Relaxed structures: Sn2SiGe3Se12

In Sn2SiGe3Se12, every Si atom was replaced by Ti, Zr or Hf. Each began in the structure of Sn2SiGe3Se12, and the atoms and the lattice relaxed within its symmetry.

Sn2SiGe3Se12 (P1), relaxed in r2SCAN (VASP):
18
Lattice="6.7731 -6.8281 -0.0441 6.7646 6.8202 -0.0192 -2.6563 0.0119 5.645" pbc="T T T"
Se 1.143 -1.136 0.547
Se 8.281 -2.972 0.612
Se 8.419 0.902 0.696
Ge 3.476 -1.113 0.925
Sn 6.109 -4.08 1.386
Si 8.73 -1.082 1.823
Se 3.801 0.962 2.065
Se 10.976 -1.105 2.183
Se 3.981 -3.003 2.272
Se 6.858 2.998 3.307
Se -0.173 1.137 3.385
Se 7.158 -0.973 3.458
Ge 2.159 1.096 3.751
Sn 4.749 4.12 4.191
Ge 7.4 1.103 4.641
Se 2.456 -0.991 4.88
Se 9.735 1.201 5.002
Se 2.675 2.973 5.114

Sn2TiGe3Se12 (P1), relaxed in PBEsol (GPAW):
18
Lattice="6.6505 -6.6096 0.078 6.6793 6.6377 0.0661 -2.529 -0.0111 5.6123" pbc="T T T"
Se 8.104 -2.933 0.527
Se 1.143 -0.992 0.615
Se 8.237 1.113 0.935
Ge 3.501 -1.042 0.988
Sn 6.042 -4.094 1.443
Ti 8.565 -1.051 1.95
Se 3.855 1.062 2.092
Se 10.942 -1.155 2.299
Se 3.987 -2.908 2.398
Se -0.113 0.977 3.375
Se 6.893 2.979 3.385
Se 6.879 -0.95 3.612
Ge 2.216 1.09 3.8
Sn 4.778 4.054 4.317
Ge 7.283 1.108 4.789
Se 2.617 -1.002 4.904
Se 9.624 0.941 5.158
Se 2.654 2.956 5.221

Sn2ZrGe3Se12 (P1), relaxed in PBEsol (GPAW):
18
Lattice="6.9777 -6.4605 -0.1485 6.9335 6.4239 0.0934 -2.7263 0.1038 5.6542" pbc="T T T"
Se 8.357 -2.945 0.392
Se 1.335 -0.993 0.588
Ge 3.708 -1.014 0.887
Se 8.626 0.966 1.047
Sn 6.25 -4.107 1.202
Se 4.003 1.078 2.014
Se 11.472 -0.903 2.116
Se 4.203 -2.94 2.206
Zr 8.917 -1.34 2.279
Se -0.047 0.861 3.33
Se 7.141 2.904 3.425
Se 6.781 -0.837 3.557
Ge 2.272 1.184 3.62
Sn 5.083 4.103 4.257
Se 2.599 3.356 4.665
Se 9.804 0.916 4.945
Ge 7.399 1.042 4.89
Se 2.76 -0.724 4.973

Sn2HfGe3Se12 (P1), relaxed in PBEsol (GPAW):
18
Lattice="6.9895 -6.4663 -0.1481 6.9351 6.4214 0.0744 -2.7364 0.0968 5.6475" pbc="T T T"
Se 8.367 -2.942 0.399
Se 1.337 -0.992 0.581
Ge 3.71 -1.014 0.884
Se 8.641 0.939 1.032
Sn 6.258 -4.106 1.203
Se 3.992 1.077 2.014
Se 11.482 -0.947 2.081
Se 4.201 -2.947 2.193
Hf 8.939 -1.343 2.266
Se -0.066 0.863 3.331
Se 7.146 2.888 3.418
Se 6.799 -0.862 3.531
Ge 2.252 1.185 3.61
Sn 5.079 4.082 4.233
Se 2.58 3.374 4.63
Se 9.814 0.905 4.918
Ge 7.408 1.016 4.869
Se 2.756 -0.711 4.971

Sn2TiGe3Se12 (P1), held on the lattice of Sn2SiGe3Se12, relaxed in r2SCAN (VASP):
18
Lattice="6.7733 -6.8288 -0.0435 6.765 6.8212 -0.0191 -2.6562 0.0117 5.645" pbc="T T T"
Se 8.195 -3.028 0.468
Se 1.173 -1.145 0.569
Se 8.427 1.071 0.758
Ge 3.51 -1.098 0.929
Sn 6.107 -4.142 1.358
Ti 8.702 -1.093 1.812
Se 3.799 0.997 2.052
Se 11.071 -1.254 2.155
Se 4.038 -2.975 2.291
Se 6.904 3.023 3.299
Se -0.161 1.116 3.378
Se 7.05 -0.928 3.522
Ge 2.164 1.108 3.748
Sn 4.795 4.098 4.23
Ge 7.347 1.149 4.667
Se 2.491 -0.969 4.886
Se 9.674 1.097 5.034
Se 2.654 3.007 5.087

Sn2TiGe3Se12 (P1), held on the lattice of Sn2SiGe3Se12, relaxed in PBEsol (GPAW):
18
Lattice="6.6435 -6.663 0.0222 6.6272 6.647 0.065 -2.5416 0.0208 5.5563" pbc="T T T"
Se 8.092 -2.985 0.496
Se 1.135 -1.025 0.614
Se 8.185 1.106 0.871
Ge 3.489 -1.072 0.991
Sn 6.014 -4.127 1.395
Ti 8.511 -1.065 1.877
Se 3.842 1.045 2.067
Se 10.888 -1.155 2.199
Se 3.972 -2.948 2.387
Se 6.84 3.008 3.281
Se -0.134 0.962 3.353
Se 6.815 -0.945 3.53
Ge 2.192 1.092 3.762
Sn 4.735 4.071 4.248
Ge 7.222 1.127 4.674
Se 2.604 -0.996 4.865
Se 9.559 0.961 5.041
Se 2.6 2.99 5.142
